Relaxed structures: Ag3CuIn2

In Ag3CuIn2, a fraction x of the Cu atoms was replaced by Ni. Every composition used one cell of 12 atoms with 2 of these sites, and the atoms and the lattice relaxed.

Ag3CuIn2 (Pm), relaxed in PBEsol (our DFT code):
{"group": "Pm", "cell": {"a": 3.094, "b": 4.607, "c": 7.478, "beta": 101.84}, "sites": [["Ag", "1a", 0.1147, 0, 0.2305], ["Ag", "1b", 0.557, 0.5, 0.1129], ["Ag", "1b", 0.889, 0.5, 0.7781], ["Cu", "1a", 0.7745, 0, 0.5491], ["In", "1a", 0.4381, 0, 0.8749], ["In", "1b", 0.2267, 0.5, 0.4544]]}

Ag3CuIn2 (Pm), relaxed in vdW-DF3-opt2 (Quantum ESPRESSO):
{"group": "Pm", "cell": {"a": 3.14, "b": 4.641, "c": 7.536, "beta": 101.98}, "sites": [["Ag", "1a", 0.1152, 0, 0.2312], ["Ag", "1b", 0.5565, 0.5, 0.1125], ["Ag", "1b", 0.8886, 0.5, 0.7778], ["Cu", "1a", 0.7753, 0, 0.5496], ["In", "1a", 0.438, 0, 0.8739], ["In", "1b", 0.2263, 0.5, 0.4549]]}

Ag3CuIn2 (Pm), relaxed in r2SCAN (our DFT code):
{"group": "Pm", "cell": {"a": 3.139, "b": 4.642, "c": 7.538, "beta": 101.98}, "sites": [["Ag", "1a", 0.115, 0, 0.2311], ["Ag", "1b", 0.5568, 0.5, 0.1127], ["Ag", "1b", 0.889, 0.5, 0.7785], ["Cu", "1a", 0.775, 0, 0.5494], ["In", "1a", 0.4371, 0, 0.8725], ["In", "1b", 0.227, 0.5, 0.4557]]}

Ag3CuIn2 (Pm), relaxed in HSE06 (our DFT code):
{"group": "Pm", "cell": {"a": 3.161, "b": 4.683, "c": 7.573, "beta": 102.02}, "sites": [["Ag", "1a", 0.1141, 0, 0.2291], ["Ag", "1b", 0.5575, 0.5, 0.114], ["Ag", "1b", 0.8893, 0.5, 0.7793], ["Cu", "1a", 0.7747, 0, 0.5485], ["In", "1a", 0.4377, 0, 0.8732], ["In", "1b", 0.2268, 0.5, 0.4558]]}

Ag3CuIn2 (Pm), relaxed in HISS (our DFT code):
{"group": "Pm", "cell": {"a": 3.123, "b": 4.687, "c": 7.591, "beta": 101.76}, "sites": [["Ag", "1a", 0.1141, 0, 0.2292], ["Ag", "1b", 0.5573, 0.5, 0.1138], ["Ag", "1b", 0.8891, 0.5, 0.7788], ["Cu", "1a", 0.7747, 0, 0.549], ["In", "1a", 0.4381, 0, 0.8745], ["In", "1b", 0.2266, 0.5, 0.4548]]}

Ag3CuIn2 (Pm), relaxed in LDA (CP2K):
{"group": "Pm", "cell": {"a": 3.077, "b": 4.569, "c": 7.412, "beta": 101.89}, "sites": [["Ag", "1a", 0.1149, 0, 0.2307], ["Ag", "1b", 0.557, 0.5, 0.1131], ["Ag", "1b", 0.8889, 0.5, 0.7779], ["Cu", "1a", 0.7743, 0, 0.5489], ["In", "1a", 0.4381, 0, 0.8749], ["In", "1b", 0.2268, 0.5, 0.4546]]}

Ag6CuNiIn4 (Cm), relaxed in vdW-DF3-opt2 (Quantum ESPRESSO):
{"group": "Cm", "cell": {"a": 6.389, "b": 9.245, "c": 7.376, "beta": 102.61}, "sites": [["Ag", "2a", 0.4395, 0, 0.7827], ["Ag", "2a", 0.4479, 0.5, 0.7669], ["Ag", "4b", 0.0533, 0.2522, 0.213], ["Ag", "4b", 0.22, 0.2542, 0.8807], ["Cu", "2a", 0.0903, 0.5, 0.4626], ["In", "2a", 0.2789, 0, 0.1289], ["In", "2a", 0.2911, 0.5, 0.1491], ["In", "4b", 0.3834, 0.2532, 0.5381], ["Ni", "2a", 0.1388, 0, 0.4463]]}

Ag6CuNiIn4 (Cm), relaxed in r2SCAN (our DFT code):
{"group": "Cm", "cell": {"a": 6.406, "b": 9.245, "c": 7.36, "beta": 102.74}, "sites": [["Ag", "2a", 0.4387, 0, 0.7843], ["Ag", "2a", 0.4495, 0.5, 0.7673], ["Ag", "4b", 0.0525, 0.252, 0.2102], ["Ag", "4b", 0.2195, 0.2549, 0.879], ["Cu", "2a", 0.0895, 0.5, 0.4656], ["In", "2a", 0.28, 0, 0.1315], ["In", "2a", 0.2921, 0.5, 0.1545], ["In", "4b", 0.3825, 0.2533, 0.5358], ["Ni", "2a", 0.1412, 0, 0.4467]]}

Ag6CuNiIn4 (Cm), relaxed in HSE06 (our DFT code):
{"group": "Cm", "cell": {"a": 6.601, "b": 9.267, "c": 7.268, "beta": 103.54}, "sites": [["Ag", "2a", 0.437, 0, 0.7952], ["Ag", "2a", 0.4573, 0.5, 0.7726], ["Ag", "4b", 0.0499, 0.2535, 0.202], ["Ag", "4b", 0.2171, 0.257, 0.8703], ["Cu", "2a", 0.099, 0.5, 0.4765], ["In", "2a", 0.28, 0, 0.1415], ["In", "2a", 0.2953, 0.5, 0.1601], ["In", "4b", 0.38, 0.2508, 0.53], ["Ni", "2a", 0.1374, 0, 0.4493]]}

Ag6CuNiIn4 (Cm), relaxed in HISS (our DFT code):
{"group": "Cm", "cell": {"a": 6.598, "b": 9.241, "c": 7.225, "beta": 103.58}, "sites": [["Ag", "2a", 0.4374, 0, 0.7979], ["Ag", "2a", 0.4582, 0.5, 0.7764], ["Ag", "4b", 0.0493, 0.2537, 0.1993], ["Ag", "4b", 0.2164, 0.2571, 0.8672], ["Cu", "2a", 0.1025, 0.5, 0.4788], ["In", "2a", 0.2806, 0, 0.146], ["In", "2a", 0.2963, 0.5, 0.1612], ["In", "4b", 0.3797, 0.2504, 0.5279], ["Ni", "2a", 0.1342, 0, 0.4512]]}

Ag6CuNiIn4 (Cm), relaxed in LDA (CP2K):
{"group": "Cm", "cell": {"a": 6.223, "b": 9.113, "c": 7.273, "beta": 102.4}, "sites": [["Ag", "2a", 0.4397, 0, 0.7799], ["Ag", "2a", 0.4473, 0.5, 0.7686], ["Ag", "4b", 0.0537, 0.2517, 0.2144], ["Ag", "4b", 0.2201, 0.2529, 0.881], ["Cu", "2a", 0.0976, 0.5, 0.4615], ["In", "2a", 0.2799, 0, 0.1303], ["In", "2a", 0.289, 0.5, 0.1425], ["In", "4b", 0.3841, 0.2523, 0.5393], ["Ni", "2a", 0.1308, 0, 0.4478]]}

Ag3NiIn2 (Pm), relaxed in PBEsol (our DFT code):
{"group": "Pm", "cell": {"a": 3.123, "b": 4.556, "c": 7.323, "beta": 102.15}, "sites": [["Ag", "1a", 0.1116, 0, 0.2239], ["Ag", "1b", 0.5607, 0.5, 0.1205], ["Ag", "1b", 0.8944, 0.5, 0.7885], ["In", "1a", 0.4282, 0, 0.858], ["In", "1b", 0.2319, 0.5, 0.463], ["Ni", "1a", 0.7733, 0, 0.5461]]}

Ag3NiIn2 (Pm), relaxed in r2SCAN (our DFT code):
{"group": "Pm", "cell": {"a": 3.276, "b": 4.545, "c": 7.231, "beta": 103.09}, "sites": [["Ag", "1a", 0.1086, 0, 0.2176], ["Ag", "1b", 0.564, 0.5, 0.1282], ["Ag", "1b", 0.8992, 0.5, 0.7983], ["In", "1a", 0.423, 0, 0.8456], ["In", "1b", 0.2354, 0.5, 0.4708], ["Ni", "1a", 0.7698, 0, 0.5394]]}

Ag3NiIn2 (Pm), relaxed in HSE06 (our DFT code) (doubtful: it relaxed to a cell whose proportions differ from the given one's by over 8%):
{"group": "Pm", "cell": {"a": 3.346, "b": 4.537, "c": 7.188, "beta": 103.38}, "sites": [["Ag", "1a", 0.1056, 0, 0.2113], ["Ag", "1b", 0.567, 0.5, 0.1341], ["Ag", "1b", 0.9019, 0.5, 0.8039], ["In", "1a", 0.4192, 0, 0.8388], ["In", "1b", 0.2374, 0.5, 0.4743], ["Ni", "1a", 0.769, 0, 0.5376]]}

Ag3NiIn2 (Pm), relaxed in HISS (our DFT code) (doubtful: it relaxed to a cell whose proportions differ from the given one's by over 8%):
{"group": "Pm", "cell": {"a": 3.339, "b": 4.525, "c": 7.155, "beta": 103.4}, "sites": [["Ag", "1a", 0.1041, 0, 0.2082], ["Ag", "1b", 0.5685, 0.5, 0.1372], ["Ag", "1b", 0.9033, 0.5, 0.8067], ["In", "1a", 0.4174, 0, 0.8354], ["In", "1b", 0.2383, 0.5, 0.4762], ["Ni", "1a", 0.7683, 0, 0.5364]]}

Ag3NiIn2 (Pm), relaxed in LDA (CP2K):
{"group": "Pm", "cell": {"a": 3.109, "b": 4.509, "c": 7.258, "beta": 102.25}, "sites": [["Ag", "1a", 0.1122, 0, 0.2249], ["Ag", "1b", 0.5605, 0.5, 0.1205], ["Ag", "1b", 0.894, 0.5, 0.7878], ["In", "1a", 0.4284, 0, 0.858], ["In", "1b", 0.2318, 0.5, 0.4631], ["Ni", "1a", 0.773, 0, 0.5457]]}
